Relaxed structures: KNa2CrO4

Films of KNa2CrO4 with (100) faces were cut to different thicknesses. Each has the bulk's composition, and bare surfaces. Indices refer to the conventional cell of the ordered crystal (I-42m). The in-plane lattice was held at the bulk's, and all atoms relaxed.

KNa2CrO4 (I-42m), spin-polarized, relaxed in PBEsol:
{"group": "I-42m", "cell": {"a": 5.742, "c": 7.172}, "sites": [["Cr", "2b", 0, 0, 0.5], ["K", "2a", 0, 0, 0], ["Na", "4d", 0, 0.5, 0.25], ["O", "8i", 0.1733, 0.1733, 0.3663]]}

The (100) surface of KNa2CrO4 (I-42m), 5.7 Å film, spin-polarized, relaxed in r2SCAN:
16
Lattice="5.7368 0 0 0 7.1554 0 0 0 17.8605" pbc="T T F"
O 3.56 1.245 6.601
O 2.176 5.911 6.601
K 2.868 3.578 7.097
Cr 2.868 0 7.452
Na 5.387 1.483 7.923
Na 0.35 5.673 7.923
O 1.61 0.568 8.53
O 4.127 6.587 8.53
O 4.478 3.009 9.331
O 1.259 4.146 9.331
Na 2.518 2.095 9.937
Na 3.219 5.06 9.937
Cr 0 3.578 10.409
K 0 0 10.764
O 0.692 2.333 11.26
O 5.045 4.822 11.26

The (100) surface of KNa2CrO4 (I-42m), 5.7 Å film, spin-polarized, relaxed in PBEsol:
16
Lattice="5.7417 0 0 0 7.1716 0 0 0 17.8605" pbc="T T F"
O 3.526 1.242 6.629
O 2.216 5.929 6.629
K 2.871 3.586 7.045
Cr 2.871 0 7.527
Na 5.393 1.479 7.917
Na 0.349 5.693 7.917
O 1.596 0.54 8.581
O 4.145 6.632 8.581
O 4.467 3.046 9.279
O 1.274 4.126 9.279
Na 2.522 2.107 9.944
Na 3.219 5.065 9.944
Cr 0 3.586 10.334
K 0 0 10.815
O 0.655 2.343 11.232
O 5.087 4.828 11.232

The (100) surface of KNa2CrO4 (I-42m), 8.6 Å film, spin-polarized, relaxed in r2SCAN:
24
Lattice="5.7368 0 0 0 7.1554 0 0 0 20.731" pbc="T T F"
O 3.583 1.242 6.551
O 2.154 5.914 6.551
Cr 2.868 0 7.4
Na 5.499 1.486 7.64
K 2.868 3.578 7.558
Na 0.238 5.669 7.64
O 1.686 0.705 8.464
O 4.051 6.45 8.464
O 4.703 2.635 9.383
O 1.034 4.52 9.383
K 0 0 10.366
Na 2.868 1.604 10.366
Cr 0 3.578 10.366
Na 2.868 5.551 10.366
O 1.034 2.635 11.348
O 4.703 4.52 11.348
O 4.051 0.705 12.267
O 1.686 6.45 12.267
Na 0.238 1.486 13.091
Na 5.499 5.669 13.091
K 2.868 3.578 13.173
Cr 2.868 0 13.331
O 2.154 1.242 14.18
O 3.583 5.914 14.18

The (100) surface of KNa2CrO4 (I-42m), 8.6 Å film, spin-polarized, relaxed in PBEsol:
24
Lattice="5.7417 0 0 0 7.1716 0 0 0 20.731" pbc="T T F"
O 3.563 1.238 6.551
O 2.179 5.933 6.551
Cr 2.871 0 7.427
Na 5.498 1.496 7.63
K 2.871 3.586 7.568
Na 0.244 5.676 7.63
O 1.676 0.685 8.466
O 4.066 6.487 8.466
O 4.71 2.637 9.369
O 1.032 4.535 9.369
K 0 0 10.366
Na 2.871 1.651 10.366
Cr 0 3.586 10.366
Na 2.871 5.52 10.366
O 1.032 2.637 11.362
O 4.71 4.535 11.362
O 4.066 0.685 12.265
O 1.676 6.487 12.265
Na 0.244 1.496 13.101
Na 5.498 5.676 13.101
K 2.871 3.586 13.163
Cr 2.871 0 13.304
O 2.179 1.238 14.18
O 3.563 5.933 14.18

The (100) surface of KNa2CrO4 (I-42m), 11.5 Å film, spin-polarized, relaxed in r2SCAN:
32
Lattice="5.7368 0 0 0 7.1554 0 0 0 23.6016" pbc="T T F"
O 3.545 1.259 6.595
O 2.192 5.897 6.595
Cr 2.868 0 7.438
K 2.868 3.578 7.379
Na 5.412 1.454 7.839
Na 0.325 5.702 7.839
O 1.626 0.598 8.512
O 4.111 6.557 8.512
O 4.559 2.853 9.389
O 1.178 4.302 9.389
Na 2.729 1.728 10.212
Na 3.008 5.427 10.212
Cr 0 3.578 10.398
K 0 0 10.678
O 0.846 2.483 11.386
O 4.89 4.672 11.386
O 3.715 1.095 12.216
O 2.022 6.061 12.216
K 2.868 3.578 12.923
Cr 2.868 0 13.204
Na 5.597 1.849 13.39
Na 0.14 5.306 13.39
O 1.69 0.724 14.213
O 4.046 6.431 14.213
O 4.495 2.979 15.089
O 1.242 4.176 15.089
Na 2.544 2.124 15.762
Na 3.193 5.031 15.762
K 0 0 16.223
Cr 0 3.578 16.164
O 0.677 2.319 17.006
O 5.06 4.837 17.006

The (100) surface of KNa2CrO4 (I-42m), 11.5 Å film, spin-polarized, relaxed in PBEsol:
32
Lattice="5.7417 0 0 0 7.1716 0 0 0 23.6016" pbc="T T F"
O 3.517 1.256 6.604
O 2.225 5.916 6.604
K 2.871 3.586 7.39
Cr 2.871 0 7.483
Na 5.417 1.463 7.824
Na 0.324 5.709 7.824
O 1.618 0.58 8.526
O 4.124 6.591 8.526
O 4.564 2.852 9.368
O 1.177 4.32 9.368
Na 2.73 1.751 10.225
Na 3.012 5.42 10.225
Cr 0 3.586 10.379
K 0 0 10.701
O 0.824 2.472 11.372
O 4.917 4.7 11.372
O 3.695 1.114 12.23
O 2.046 6.058 12.23
K 2.871 3.586 12.901
Cr 2.871 0 13.223
Na 5.601 1.835 13.377
Na 0.141 5.337 13.377
O 1.693 0.734 14.233
O 4.048 6.438 14.233
O 4.489 3.005 15.076
O 1.253 4.166 15.076
Na 2.547 2.123 15.777
Na 3.195 5.048 15.777
Cr 0 3.586 16.119
K 0 0 16.212
O 0.646 2.33 16.998
O 5.096 4.841 16.998

The (100) surface of KNa2CrO4 (I-42m), 14.4 Å film, spin-polarized, relaxed in r2SCAN:
40
Lattice="5.7368 0 0 0 7.1554 0 0 0 26.4721" pbc="T T F"
O 3.552 1.255 6.571
O 2.185 5.901 6.571
Cr 2.868 0 7.419
K 2.868 3.578 7.428
Na 5.448 1.449 7.737
Na 0.289 5.706 7.737
O 1.645 0.633 8.492
O 4.092 6.523 8.492
O 4.627 2.748 9.355
O 1.11 4.407 9.355
Na 2.795 1.706 10.263
Na 2.941 5.449 10.263
Cr 0 3.578 10.353
K 0 0 10.558
O 0.942 2.558 11.339
O 4.794 4.598 11.339
O 3.832 0.999 12.248
O 1.905 6.156 12.248
Cr 2.868 0 13.236
Na 0 1.821 13.236
K 2.868 3.578 13.236
Na 0 5.334 13.236
O 1.905 0.999 14.224
O 3.832 6.156 14.224
O 4.794 2.558 15.133
O 0.942 4.598 15.133
K 0 0 15.914
Cr 0 3.578 16.119
Na 2.941 1.706 16.21
Na 2.795 5.449 16.21
O 1.11 2.748 17.117
O 4.627 4.407 17.117
O 4.092 0.633 17.98
O 1.645 6.523 17.98
Na 0.289 1.449 18.735
Na 5.448 5.706 18.735
K 2.868 3.578 19.044
Cr 2.868 0 19.053
O 2.185 1.255 19.901
O 3.552 5.901 19.901

The (100) surface of KNa2CrO4 (I-42m), 14.4 Å film, spin-polarized, relaxed in PBEsol:
40
Lattice="5.7417 0 0 0 7.1716 0 0 0 26.4721" pbc="T T F"
O 3.528 1.248 6.573
O 2.214 5.923 6.573
K 2.871 3.586 7.445
Cr 2.871 0 7.458
Na 5.452 1.461 7.719
Na 0.29 5.711 7.719
O 1.638 0.618 8.496
O 4.103 6.554 8.496
O 4.634 2.748 9.335
O 1.108 4.424 9.335
Na 2.805 1.728 10.286
Cr 0 3.586 10.339
Na 2.937 5.443 10.286
K 0 0 10.566
O 0.927 2.547 11.326
O 4.815 4.624 11.326
O 3.847 0.979 12.239
O 1.894 6.193 12.239
Cr 2.871 0 13.236
Na 0 1.815 13.236
K 2.871 3.586 13.236
Na 0 5.357 13.236
O 1.894 0.979 14.233
O 3.847 6.193 14.233
O 4.815 2.547 15.146
O 0.927 4.624 15.146
K 0 0 15.906
Cr 0 3.586 16.133
Na 2.937 1.728 16.186
Na 2.805 5.443 16.186
O 1.108 2.748 17.137
O 4.634 4.424 17.137
O 4.103 0.618 17.976
O 1.638 6.554 17.976
Na 0.29 1.461 18.753
Na 5.452 5.711 18.753
Cr 2.871 0 19.014
K 2.871 3.586 19.027
O 2.214 1.248 19.899
O 3.528 5.923 19.899
